Relaxed structures: Nb2Mo4IrPt

Superlattices of Nb2Mo4IrPt and Nb2W4IrPt were built with (010) interfaces. Each has n planes of Mo and then n of W, and n was varied. Each stands free: its atoms and lattice relaxed, so the two kinds of layer share one in-plane lattice. The two pure crystals are given unstrained, in the same structure.

Nb2Mo2W2IrPt (P1), 2 + 2 superlattice, relaxed in LDA:
8
Lattice="-0.0002 -0.0002 -4.9809 0.0252 -5.0047 -0.0002 -4.9751 0.0006 -0.0002" pbc="T T T"
Ir -0.01 -4.975 -4.967
W -2.522 -0.037 -3.75
Nb -4.928 -3.756 -2.485
Pt -2.432 -2.529 -2.503
W -4.919 -1.237 -2.482
Mo -2.521 -0.033 -1.237
Mo -3.741 -2.471 -0.005
Nb -1.227 -2.476 -0.007

Nb2Mo2W2IrPt (P1), 4 + 4 superlattice, relaxed in r2SCAN:
16
Lattice="0.0325 -5.0437 -0.0016 -5.0429 0.0076 0 -0.0001 -0.0033 -10.0891" pbc="T T T"
Ir -0.021 -5.029 -10.081
Mo -3.789 -2.474 -10.058
W -2.561 -0.039 -8.849
Nb -4.99 -3.779 -7.589
Pt -2.432 -2.556 -7.57
W -4.971 -1.24 -7.534
W -2.554 -0.036 -6.278
Ir 0.002 -4.976 -5.053
W -3.784 -2.476 -5.076
Nb -1.239 -2.495 -5.026
Mo -2.562 -0.035 -3.781
Mo -4.976 -1.253 -2.56
Nb -4.991 -3.791 -2.502
Pt -2.477 -2.561 -2.523
Mo -2.574 -0.044 -1.265
Nb -1.241 -2.481 -0.025

Nb2Mo2W2IrPt (P1), 4 + 4 superlattice, relaxed in LDA:
16
Lattice="0.0256 -4.9847 -0.0011 -4.9838 0.001 -0.0005 -0.0009 -0.0022 -9.9764" pbc="T T T"
Ir -0.014 -4.968 -9.972
Mo -3.747 -2.454 -9.95
W -2.523 -0.037 -8.751
Nb -4.936 -3.741 -7.498
Pt -2.422 -2.523 -7.484
W -4.927 -1.232 -7.462
W -2.518 -0.033 -6.21
Ir 0 -4.934 -4.993
W -3.742 -2.455 -5.013
Nb -1.228 -2.468 -4.97
Mo -2.527 -0.034 -3.736
Nb -4.939 -3.753 -2.48
Pt -2.46 -2.526 -2.495
Mo -4.933 -1.243 -2.518
Mo -2.535 -0.041 -1.254
Nb -1.23 -2.461 -0.024

Nb2W4IrPt (Pm), relaxed in LDA:
{"group": "Pm", "cell": {"a": 4.991, "b": 4.998, "c": 4.996, "beta": 90.22}, "sites": [["Ir", "1a", 0.006, 0, 0.9946], ["Nb", "1a", 0.5044, 0, 0.751], ["Nb", "1b", 0.2492, 0.5, 0.0049], ["Pt", "1b", 0.4948, 0.5, 0.5066], ["W", "1a", 0.5062, 0, 0.2469], ["W", "1b", 0.7527, 0.5, 0.0081], ["W", "2c", 0.9934, 0.2478, 0.4939]]}
